Computed properties of HfGeO4 (C2/m)

HfGeO4 was derived from HfTiO4 (C2/m; itself made from TiO2 by substitution) by replacing Ti by Ge.

Method
Structure relaxed by PBEsol in a DFT program. Also run on that structure: the hybrid HSEsol. Relaxed separately: the machine-learned potential SevenNet-0.

Computing times, on virtual CPUs of a shared Intel Xeon (Granite Rapids) server
Method | k-points | One run
PBEsol | 7×7×4 | 2.1 min on 1 CPU
r2SCAN | 7×7×4 | 5.6 min on 2 CPUs
HSEsol | 4×4×2 | 85 s on 6 CPUs
SevenNet-0 | n/a | under 1 s on 1 CPU
One run is the wall time to compute the 12-atom cell from scratch, at fixed geometry with those k-points, plus any analysis of its bands, orbitals and charges, which differs between methods.

The HSEsol k-mesh misses a band edge, which was reached by a step of 0.11 eV along the PBEsol bands.

Structure
The crystal is monoclinic (C2/m). Its primitive cell in extended XYZ format, in Å:
12
Lattice="5.9673 -1.9318 0.2328 5.9673 1.9318 0.2328 -2.8686 0 6.5429" pbc="T T T"
O 3.667 0 0.362
O -1.184 0 4.521
O 8.299 0 5.988
O 5.399 0 6.646
O 2.368 0 3.457
O 0.767 0 1.021
O 10.25 0 2.487
O 6.698 0 3.552
Ge -0.926 0 6.294
Ge 9.992 0 0.715
Hf 8.784 0 4.11
Hf 0.282 0 2.898

Properties
Property | PBEsol | HSEsol | SevenNet-0
Band gap (eV) | 3.44 | 5.22 | n/a
Formation energy (eV/atom) | −2.545 | n/a | −2.571
Volume per atom (Å³) | 12.79 | n/a | 13.10
Bulk modulus (GPa) | 150 | n/a | 142
Harmonic-mean electron mass (m_e) | 0.483 | n/a | n/a
Shear modulus (GPa) | 33 | n/a | 41

In PBEsol the gap is indirect; the valence edge is mainly O p; the conduction edge is mainly Ge s and O s.

Experiment
A sample of this composition has been made, with a cell that fits I41/a (quoted by Shwetha et al., 2014).

Stability
At 0 K, PBEsol finds no imaginary vibration at the zone centre.